Relaxed structures: TiMoS2Te2

In TiMoS2Te2, every Ti atom was replaced by Zr or Hf. Each began in the structure of TiMoS2Te2, and the atoms and the lattice relaxed within its symmetry.

TiMoS2Te2 (P-6m2), relaxed in LDA (Quantum ESPRESSO):
{"group": "P-6m2", "cell": {"a": 3.251, "c": 13.337}, "sites": [["Mo", "1d", "1/3", "2/3", 0.5], ["S", "2g", 0, 0, 0.3867], ["Te", "2h", "1/3", "2/3", 0.1497], ["Ti", "1a", 0, 0, 0]]}

TiMoS2Te2 (P-6m2), relaxed in optPBE-vdW (VASP):
{"group": "P-6m2", "cell": {"a": 3.392, "c": 13.759}, "sites": [["Mo", "1d", "1/3", "2/3", 0.5], ["S", "2g", 0, 0, 0.3901], ["Te", "2h", "1/3", "2/3", 0.1427], ["Ti", "1a", 0, 0, 0]]}

TiMoS2Te2 (P-6m2), relaxed in vdW-DF-cx (SIESTA):
{"group": "P-6m2", "cell": {"a": 3.33, "c": 13.39}, "sites": [["Mo", "1d", "1/3", "2/3", 0.5], ["S", "2g", 0, 0, 0.3863], ["Te", "2h", "1/3", "2/3", 0.1492], ["Ti", "1a", 0, 0, 0]]}

ZrMoS2Te2 (P-6m2), relaxed in rev-vdW-DF2 (VASP):
{"group": "P-6m2", "cell": {"a": 3.32, "c": 14.026}, "sites": [["Mo", "1d", "1/3", "2/3", 0.5], ["S", "2g", 0, 0, 0.3916], ["Te", "2h", "1/3", "2/3", 0.1602], ["Zr", "1a", 0, 0, 0]]}

ZrMoS2Te2 (P-6m2), relaxed in optPBE-vdW (VASP):
{"group": "P-6m2", "cell": {"a": 3.365, "c": 14.419}, "sites": [["Mo", "1d", "1/3", "2/3", 0.5], ["S", "2g", 0, 0, 0.3946], ["Te", "2h", "1/3", "2/3", 0.156], ["Zr", "1a", 0, 0, 0]]}

ZrMoS2Te2 (P-6m2), relaxed in vdW-DF-cx (SIESTA):
{"group": "P-6m2", "cell": {"a": 3.325, "c": 13.882}, "sites": [["Mo", "1d", "1/3", "2/3", 0.5], ["S", "2g", 0, 0, 0.3902], ["Te", "2h", "1/3", "2/3", 0.1624], ["Zr", "1a", 0, 0, 0]]}

HfMoS2Te2 (P-6m2), relaxed in rev-vdW-DF2 (VASP):
{"group": "P-6m2", "cell": {"a": 3.308, "c": 13.982}, "sites": [["Hf", "1a", 0, 0, 0], ["Mo", "1d", "1/3", "2/3", 0.5], ["S", "2g", 0, 0, 0.391], ["Te", "2h", "1/3", "2/3", 0.1595]]}

HfMoS2Te2 (P-6m2), relaxed in LDA (Quantum ESPRESSO):
{"group": "P-6m2", "cell": {"a": 3.253, "c": 13.691}, "sites": [["Hf", "1a", 0, 0, 0], ["Mo", "1d", "1/3", "2/3", 0.5], ["S", "2g", 0, 0, 0.3897], ["Te", "2h", "1/3", "2/3", 0.1616]]}

HfMoS2Te2 (P-6m2), relaxed in optPBE-vdW (VASP):
{"group": "P-6m2", "cell": {"a": 3.357, "c": 14.366}, "sites": [["Hf", "1a", 0, 0, 0], ["Mo", "1d", "1/3", "2/3", 0.5], ["S", "2g", 0, 0, 0.394], ["Te", "2h", "1/3", "2/3", 0.155]]}

HfMoS2Te2 (P-6m2), relaxed in vdW-DF-cx (SIESTA):
{"group": "P-6m2", "cell": {"a": 3.313, "c": 13.822}, "sites": [["Hf", "1a", 0, 0, 0], ["Mo", "1d", "1/3", "2/3", 0.5], ["S", "2g", 0, 0, 0.3895], ["Te", "2h", "1/3", "2/3", 0.1619]]}

ZrMoS2Te2 (P-6m2), held on the lattice of TiMoS2Te2, relaxed in r2SCAN+rVV10 (VASP):
{"group": "P-6m2", "cell": {"a": 3.384, "c": 13.375}, "sites": [["Mo", "1d", "1/3", "2/3", 0.5], ["S", "2g", 0, 0, 0.3891], ["Te", "2h", "1/3", "2/3", 0.1615], ["Zr", "1a", 0, 0, 0]]}

ZrMoS2Te2 (P-6m2), held on the lattice of TiMoS2Te2, relaxed in rev-vdW-DF2 (VASP):
{"group": "P-6m2", "cell": {"a": 3.313, "c": 13.573}, "sites": [["Mo", "1d", "1/3", "2/3", 0.5], ["S", "2g", 0, 0, 0.3882], ["Te", "2h", "1/3", "2/3", 0.1645], ["Zr", "1a", 0, 0, 0]]}

ZrMoS2Te2 (P-6m2), held on the lattice of TiMoS2Te2, relaxed in optPBE-vdW (VASP):
{"group": "P-6m2", "cell": {"a": 3.392, "c": 13.759}, "sites": [["Mo", "1d", "1/3", "2/3", 0.5], ["S", "2g", 0, 0, 0.3905], ["Te", "2h", "1/3", "2/3", 0.1605], ["Zr", "1a", 0, 0, 0]]}

ZrMoS2Te2 (P-6m2), held on the lattice of TiMoS2Te2, relaxed in vdW-DF-cx (SIESTA):
{"group": "P-6m2", "cell": {"a": 3.33, "c": 13.38}, "sites": [["Mo", "1d", "1/3", "2/3", 0.5], ["S", "2g", 0, 0, 0.3868], ["Te", "2h", "1/3", "2/3", 0.1666], ["Zr", "1a", 0, 0, 0]]}
